Trigonal Ca2AsCl from first principles

This crystal was derived from Ca2AsI (R-3m) by replacing I by Cl.

The geometry is from PBEsol (VASP, 450 eV cutoff) under symmetry constraints. Single-point runs followed with the hybrid HSE06@PBE (GPAW). Values from the machine-learned potential PET-OMAD-S and LDA (GPAW) follow a separate relaxation.

Computing times, on virtual CPUs of a shared Intel Xeon server
Method | k-points | One run
PBEsol (VASP) | 8×8×8 | not given
LDA (GPAW) | 8×8×8 | 81 s on 2 CPUs
HSE06@PBE (GPAW) | 4×4×4 | 2.9 min on 2 CPUs
PET-OMAD-S | n/a | under 1 s on 1 CPU
One run is the wall time to compute the 4-atom cell from scratch, at fixed geometry with those k-points, plus any analysis of its bands, orbitals and charges, which differs between methods.

Trigonal, R-3m (No. 166, hexagonal axes), with a = 4.224 Å, c = 20.019 Å
Ca 6c (0, 0, 0.2406)
As 3b (0, 0, 1/2)
Cl 3a (0, 0, 0)

Ca has 3 As at 2.85 and 3 Cl at 3.07 Å.

At 0 K, PBEsol finds no imaginary vibration at the zone centre.

Property | Method and value
Band gap (eV) | PBEsol gives 1.21, HSE06@PBE gives 2.13, LDA gives 0.99
Formation energy (eV/atom) | PBEsol gives −1.676, PET-OMAD-S gives −1.690, LDA gives −1.786
Volume per atom (Å³) | PBEsol gives 25.78, PET-OMAD-S gives 25.64, LDA gives 24.43
Mean static permittivity | PBEsol gives 15.5
Bulk modulus (GPa) | PBEsol gives 36, PET-OMAD-S gives 36
Harmonic-mean electron mass (m_e) | PBEsol gives 0.440, LDA gives 0.405
Harmonic-mean hole mass (m_e) | PBEsol gives 0.56, LDA gives 0.53
Long-wavelength refractive index | PBEsol gives 2.48
Shear modulus (GPa) | PBEsol gives 21, PET-OMAD-S gives 25
Debye temperature from elasticity (K) | PBEsol gives 291, PET-OMAD-S gives 315
Highest TO phonon at Γ (cm⁻¹) | PBEsol gives 237, PET-OMAD-S gives 239

In PBEsol the gap is indirect; the valence edge is mainly As p and Ca d; the conduction edge is mainly Ca d. GLLB-SC in the program GPAW has no result, as it didn't converge within the allowed steps.